Relaxed structures: ZnSe

The outermost plane of Se on both faces of a (10-10) film of ZnSe was replaced by O, S or Te. The film has 12 atoms in its cell. They relaxed, at the in-plane lattice that an earlier step gave it.

A (10-10) film of ZnSe, about 10 Å thick, relaxed in PBEsol (GPAW):
12
Lattice="3.9741 0 0 0 6.5297 0 0 0 21.03" pbc="T T F"
Se 1.987 4.027 6.285
Zn 1.987 6.21 7.082
Zn 0 3.413 7.528
Se 0 0.897 7.668
Se 0 4.152 9.888
Zn 0 0.074 9.998
Zn 1.987 3.339 11.032
Se 1.987 0.887 11.142
Se 1.987 4.162 13.362
Zn 1.987 0.148 13.502
Zn 0 2.945 13.948
Se 0 0.762 14.745

A (10-10) film of ZnSe, about 10 Å thick, with O for the outermost Se, relaxed in PBEsol (GPAW):
12
Lattice="3.9741 0 0 0 6.5297 0 0 0 21.4623" pbc="T T F"
O 1.987 4.066 7.471
Zn 1.987 5.926 7.551
Se 0 0.824 7.71
Zn 0 3.477 7.867
Zn 0 0.21 10.112
Se 0 4.271 10.216
Se 1.987 1.006 11.246
Zn 1.987 3.474 11.35
Zn 1.987 0.212 13.595
Se 1.987 4.089 13.753
Zn 0 2.661 13.911
O 0 0.801 13.992

A (10-10) film of ZnSe, about 10 Å thick, with S for the outermost Se, relaxed in PBEsol (GPAW):
12
Lattice="3.9741 0 0 0 6.5297 0 0 0 21.4623" pbc="T T F"
S 1.987 4.041 6.728
Zn 1.987 6.165 7.336
Se 0 0.889 7.843
Zn 0 3.42 7.76
Se 0 4.165 10.13
Zn 0 0.092 10.191
Se 1.987 0.901 11.332
Zn 1.987 3.357 11.272
Se 1.987 4.154 13.619
Zn 1.987 0.155 13.702
Zn 0 2.9 14.126
S 0 0.777 14.734

A (10-10) film of ZnSe, about 10 Å thick, with Te for the outermost Se, relaxed in PBEsol (GPAW):
12
Lattice="3.9741 0 0 0 6.5297 0 0 0 21.4623" pbc="T T F"
Te 1.987 4.015 6.195
Zn 1.987 6.282 7.241
Zn 0 3.394 7.709
Se 0 0.905 7.947
Se 0 4.132 10.064
Zn 0 0.044 10.255
Zn 1.987 3.309 11.207
Se 1.987 0.867 11.399
Se 1.987 4.17 13.515
Zn 1.987 0.129 13.753
Zn 0 3.017 14.221
Te 0 0.751 15.267
